Relaxed structures: MgO

One point defect at a time was put into MgO: O vacancy; Mg vacancy; H interstitial. The perfect cell has 32 atoms. Its lattice was held, and the atoms relaxed.

A neutral O vacancy in MgO (Fm-3m), 32-atom cell, relaxed in PBE (VASP):
{"group": "Im-3m", "cell": {"a": 8.494}, "sites": [["Mg", "8c", 0.25, 0.25, 0.25], ["Mg", "12d", 0, 0.25, 0.5], ["Mg", "12e", 0, 0, 0.2515], ["O", "6b", 0, 0, 0.5], ["O", "24h", 0, 0.2506, 0.2506]]}

A neutral Mg vacancy in MgO (Fm-3m), 32-atom cell, spin-polarized, relaxed in PBE (VASP):
{"group": "Im-3m", "cell": {"a": 8.494}, "sites": [["Mg", "6b", 0, 0, 0.5], ["Mg", "24h", 0, 0.2453, 0.2453], ["O", "8c", 0.25, 0.25, 0.25], ["O", "12d", 0, 0.25, 0.5], ["O", "12e", 0, 0, 0.262]]}

A neutral H interstitial in MgO (Fm-3m), 32-atom cell, spin-polarized, relaxed in PBE (VASP):
{"group": "I-43m", "cell": {"a": 8.494}, "sites": [["H", "2a", 0, 0, 0], ["Mg", "8c", 0.1277, 0.1277, 0.8723], ["Mg", "24g", 0.1235, 0.3747, 0.6253], ["O", "8c", 0.1327, 0.1327, 0.1327], ["O", "24g", 0.1241, 0.1241, 0.6251]]}
